Crystal record: Mn3IrAl4 (Pmmm)

Mn3IrAl4 was modelled from Fe3IrAl4 (Pmmm) by replacing Fe by Mn.

The geometry is from PBEsol (420 eV cutoff) under symmetry constraints. Values from the hybrid HSE06, the machine-learned potential MACE-MPA-0 and r2SCAN follow a separate relaxation.

Computing times, on virtual CPUs of a shared AMD EPYC server
Method | k-points | One run
PBEsol | 13×9×5 | 60 s on 1 CPU
r2SCAN | 13×9×5 | 55 s on 1 CPU
HSE06 | 11×7×4 | 53 s on 8 CPUs
MACE-MPA-0 | n/a | under 1 s on 1 CPU
PBEsol+DMFT (w2dynamics) | 12×8×4 | not given
One run is the wall time to compute the 8-atom cell from scratch, at fixed geometry with those k-points, plus any analysis of its bands, orbitals and charges, which differs between methods. DMFT's k-points and times are for primitive cells, which can have fewer atoms, and one run covers its bands and all the iterations of its loop.

The formation energy's elemental references include antiferromagnetic fcc Mn. HSE06 tends to make a metal's bands too wide and its moments too large, so a GGA is often nearer to measurement. The density of states is a broadened average over interpolated bands, and can be 20% or more from the value at the Fermi level itself. Bulk Mn3IrAl4 was computed with parallel spins. At its relaxed geometry under PBEsol, the lower of two antiparallel starts ends within 15 meV per magnetic atom, so the true order is left open.

Property | Method and value
Formation energy (eV/atom) | PBEsol gives −0.391, MACE-MPA-0 gives −0.440
Spin moment per atom (μB) | PBEsol gives 0.66, HSE06 gives 1.32, r2SCAN gives 1.16
Volume per atom (Å³) | PBEsol gives 12.65, MACE-MPA-0 gives 13.21
Density of states at E_F (states/eV per atom) | PBEsol gives 0.69, HSE06 gives 0.25, r2SCAN gives 0.38
Highest phonon at Γ (cm⁻¹) | PBEsol gives 377, MACE-MPA-0 gives 280

It has no band gap in PBEsol, and the states at the Fermi level are mainly Mn d. It has none in HSE06 either. Dynamical mean-field theory (PBEsol+DMFT in w2dynamics; U = 6 eV and J = 0.76 eV on Mn d) describes the paramagnet at 600 K. Such results depend on U and J. The paramagnet is a bad metal, in which d electrons of Mn scatter too strongly to form quasiparticles, so it has no mass enhancement. It has unscreened d moments of up to 2.1 μB.

At 0 K, PBEsol finds it unstable against strain, though r2SCAN finds no imaginary vibration at the zone centre.

The crystal is orthorhombic (Pmmm). Its primitive cell in POSCAR format:
Mn3IrAl4
1.0
2.8953 0 0
0 4.1694 0
0 0 8.3812
Al Mn Ir
4 3 1
Direct
0.5 0.5 0
0.5 0.5 0.5
0.5 0 0.2489
0.5 0 0.7511
0 0 0
0 0.5 0.2448
0 0.5 0.7552
0 0 0.5